Monoclinic LaV3O9 from first principles

The starting structure is Materials Project mp-29855.

VASP relaxed the atoms and the lattice in PBE+U, with PBE PAW potentials (O, V_pv, La), a 520 eV cutoff, Gaussian smearing of 0.05 eV, U = 3.25 eV on V d and 5×3×3 k-points along the computed cell's own vectors. r2SCAN was run once at that geometry, with no U, from the same starting spins. The spins are collinear and spin–orbit coupling is left out, so no moment has an orbital part. An atom's moment is the part within a sphere round it, so the atoms' moments needn't add up to the cell's.

Computing times, on virtual CPUs of a shared server
Method | k-points | Work | Runs | Total CPU time
PBE+U (VASP) | 5×3×3 | 1 cell of 26 atoms, relaxed | 4 | 4.1 h
r2SCAN (VASP) | 5×3×3 | 1 cell of 26 atoms, fixed geometry | 1 | 2 h
A total includes any relaxation, mostly from another method's geometry, and further runs for band edges, spin states, other properties or references, whose cells and meshes can differ.

The PBE+U formation energy is against the pure elements, each relaxed by the same method but with no U on V. It includes the fitted corrections of Wang et al. (2021) that the Materials Project uses: −0.687 eV for each O and −1.700 eV for each V. In a test on known compounds, such values lay typically 0.05 eV per atom from measured enthalpies, and over 0.18 in one case of ten. It doesn't show whether the crystal is stable against other compounds.

The crystal is monoclinic (P21/m). Its 26-atom cell in POSCAR format:
LaV3O9
1.0
5.0785 0 0.0066
0 9.6323 0
-1.2718 0 7.4098
O V La
18 6 2
Direct
0.9367 0.25 0.6532
0.0633 0.75 0.3468
0.2755 0.25 0.2739
0.7245 0.75 0.7261
0.6098 0.5925 0.439
0.3902 0.0925 0.561
0.3902 0.4075 0.561
0.6098 0.9075 0.439
0.218 0.9882 0.1461
0.782 0.4882 0.8539
0.782 0.0118 0.8539
0.218 0.5118 0.1461
0.6145 0.75 0.1205
0.3855 0.25 0.8795
0.2881 0.8894 0.7856
0.7119 0.3894 0.2144
0.7119 0.1106 0.2144
0.2881 0.6106 0.7856
0.2656 0.25 0.6547
0.7344 0.75 0.3453
0.5615 0.5725 0.6992
0.4385 0.0725 0.3008
0.4385 0.4275 0.3008
0.5615 0.9275 0.6992
0.9146 0.25 0.0002
0.0854 0.75 0.9998

Spin moments in μB, in the same order of atoms:
PBE+U: 0.00 0.00 0.00 0.00 0.00 0.00 0.00 0.00 0.00 0.00 0.00 0.00 0.00 0.00 0.00 0.00 0.00 0.00 0.00 0.00 0.00 0.00 0.00 0.00 0.00 0.00
r2SCAN: 0.00 0.00 0.00 0.00 0.00 0.00 0.00 0.00 0.00 0.00 0.00 0.00 0.00 0.00 0.00 0.00 0.00 0.00 0.00 0.00 0.00 0.00 0.00 0.00 0.00 0.00

Net spin moment of the 26-atom cell: PBE+U gives 0.00 μB, r2SCAN gives 0.00 μB
Formation energy: PBE+U gives −2.699 eV/atom
Volume: PBE+U gives 13.94 Å³ per atom

In PBE+U the state given has no atom with a moment of 0.1 μB or more, and a gap at the computed k-points. Its spins started with sizes of 3 μB on V. The crystal was first relaxed from a start with parallel spins, and two other patterns of signs were then tried at that geometry. Both ended with much the same moments as the first. An order that wasn't tried may lie lower. The relaxation kept the symmetry of the atoms and their starting spins. Any distortions of under 0.02 Å were then averaged out.